Sr3MnPtO6 (R-3c)

The starting structure is that of Sr3MgPtO6 (R-3c), with Mg replaced by Mn.

VASP relaxed the atoms and the lattice in PBE+U, with PBE PAW potentials (O, Mn_pv, Sr_sv, Pt), a 520 eV cutoff, Gaussian smearing of 0.05 eV, U = 3.9 eV on Mn d and 4×4×4 k-points along the computed cell's own vectors. r2SCAN was run once at that geometry, with no U, from the same starting spins. The spins are collinear and spin–orbit coupling is left out, so no moment has an orbital part. An atom's moment is the part within a sphere round it, so the atoms' moments needn't add up to the cell's. In a test, such moments on V to Ni lay typically 0.2 to 0.4 μB from measured ordered moments. In a test, a search of spin orders like the one below ended with antiparallel spins for three in four known antiferromagnets, and with parallel ones for seven in eight ferromagnets.

Computing times, on virtual CPUs of a shared Intel Xeon server
Method | k-points | Work | Runs | Total CPU time
PBE+U (VASP) | 4×4×4 | 1 cell of 22 atoms, relaxed | 4 | 75 min
r2SCAN (VASP) | 4×4×4 | 1 cell of 22 atoms, fixed geometry | 1 | 36 min
A total includes any relaxation, mostly from another method's geometry, and further runs for band edges, spin states, other properties or references, whose cells and meshes can differ.

The PBE+U formation energy is against the pure elements, each relaxed by the same method but with no U on Mn. It includes the fitted corrections of Wang et al. (2021) that the Materials Project uses: −0.687 eV for each O and −1.668 eV for each Mn. In a test on known compounds, such values lay typically 0.05 eV per atom from measured enthalpies, and over 0.18 in one case of ten. It doesn't show whether the crystal is stable against other compounds.

The crystal is trigonal (R-3c). Its 22-atom cell in POSCAR format:
Sr3MnPtO6
1.0
4.8737 2.8138 3.8129
-4.8737 2.8138 3.8129
0 -5.6276 3.8129
O Mn Sr Pt
12 2 6 2
Direct
0.7866 0.4572 0.5895
0.5895 0.7866 0.4572
0.4572 0.5895 0.7866
0.0428 0.7134 0.9105
0.9105 0.0428 0.7134
0.7134 0.9105 0.0428
0.2134 0.5428 0.4105
0.4105 0.2134 0.5428
0.5428 0.4105 0.2134
0.9572 0.2866 0.0895
0.2866 0.0895 0.9572
0.0895 0.9572 0.2866
0.25 0.25 0.25
0.75 0.75 0.75
0.25 0.8864 0.6136
0.6136 0.25 0.8864
0.1136 0.3864 0.75
0.75 0.1136 0.3864
0.3864 0.75 0.1136
0.8864 0.6136 0.25
0 0 0
0.5 0.5 0.5

Spin moments in μB, in the same order of atoms:
PBE+U: −0.02 −0.02 −0.02 −0.02 −0.02 −0.02 0.02 0.02 0.02 0.02 0.02 0.02 4.58 −4.58 0.00 0.00 0.00 0.00 0.00 0.00 0.00 0.00
r2SCAN: −0.04 −0.04 −0.04 −0.04 −0.04 −0.04 0.04 0.04 0.04 0.04 0.04 0.04 4.49 −4.49 0.00 0.00 0.00 0.00 0.00 0.00 0.00 0.00

Property | Method and value
Net spin moment of the 22-atom cell | PBE+U gives 0.00 μB, r2SCAN gives 0.00 μB
Formation energy | PBE+U gives −2.465 eV/atom
Volume | PBE+U gives 14.26 Å³ per atom

In PBE+U the state given has antiparallel spins that cancel, and a gap at the computed k-points. Its spins started with sizes of 5 μB on Mn. The crystal was first relaxed from a start with parallel spins, and one other pattern of signs was then tried at that geometry. That lay 2 meV per atom of Mn below the first state, so it was relaxed in its turn and is the one given. The first had parallel spins, with a net moment of 10.00 μB for this cell. So small a difference leaves the true order open. The relaxation kept the symmetry of the atoms and their starting spins. Any distortions of under 0.02 Å were then averaged out.